Relaxed structures: Ge9Sn2Si

A uniaxial stress strained Ge9Sn2Si along [001]. Positive strain is tensile. Indices refer to the conventional cell of the ordered crystal (Cm). The atoms and the rest of the lattice relaxed, so that the only stress is the imposed one.

Ge9Sn2Si (Cm), -0.75% uniaxial strain along [001], relaxed in LDA:
{"group": "Cm", "cell": {"a": 7.036, "b": 12.226, "c": 6.981, "beta": 109.2}, "sites": [["Ge", "2a", 0.0422, 0, 0.1254], ["Ge", "2a", 0.1651, 0.5, 0.9918], ["Ge", "2a", 0.1841, 0, 0.4949], ["Ge", "4b", 0.0407, 0.3366, 0.1243], ["Ge", "4b", 0.1551, 0.3452, 0.4916], ["Ge", "4b", 0.1711, 0.168, 0.0169], ["Si", "2a", 0.0414, 0.5, 0.6237], ["Sn", "4b", 0.0417, 0.1682, 0.6244]]}

Ge9Sn2Si (Cm), +0.75% uniaxial strain along [001], relaxed in LDA:
{"group": "Cm", "cell": {"a": 7.041, "b": 12.17, "c": 7.087, "beta": 109.73}, "sites": [["Ge", "2a", 0.0425, 0, 0.1264], ["Ge", "2a", 0.1644, 0.5, 0.9907], ["Ge", "2a", 0.1835, 0, 0.4937], ["Ge", "4b", 0.0412, 0.3367, 0.1255], ["Ge", "4b", 0.1546, 0.3452, 0.4906], ["Ge", "4b", 0.1705, 0.168, 0.0158], ["Si", "2a", 0.0418, 0.5, 0.624], ["Sn", "4b", 0.0426, 0.1682, 0.6257]]}

Ge9Sn2Si (Cm), +1.5% uniaxial strain along [001], relaxed in LDA:
{"group": "Cm", "cell": {"a": 7.043, "b": 12.146, "c": 7.14, "beta": 110.0}, "sites": [["Ge", "2a", 0.1501, 0, 0.5068], ["Ge", "2a", 0.1694, 0.5, 0.0098], ["Ge", "2a", 0.2907, 0, 0.8732], ["Ge", "4b", 0.1632, 0.168, 0.9847], ["Ge", "4b", 0.1789, 0.3451, 0.5098], ["Ge", "4b", 0.2919, 0.3367, 0.874], ["Si", "2a", 0.2913, 0.5, 0.3759], ["Sn", "4b", 0.2903, 0.1681, 0.3737]]}

Ge9Sn2Si (Cm), +1.5% uniaxial strain along [001], other dimensions held, relaxed in LDA:
{"group": "Cm", "cell": {"a": 7.051, "b": 12.197, "c": 7.14, "beta": 109.74}, "sites": [["Ge", "2a", 0.1501, 0, 0.5067], ["Ge", "2a", 0.1693, 0.5, 0.0097], ["Ge", "2a", 0.2906, 0, 0.8732], ["Ge", "4b", 0.1631, 0.1679, 0.9847], ["Ge", "4b", 0.1789, 0.3451, 0.5097], ["Ge", "4b", 0.2919, 0.3367, 0.874], ["Si", "2a", 0.2914, 0.5, 0.376], ["Sn", "4b", 0.2905, 0.1681, 0.3739]]}
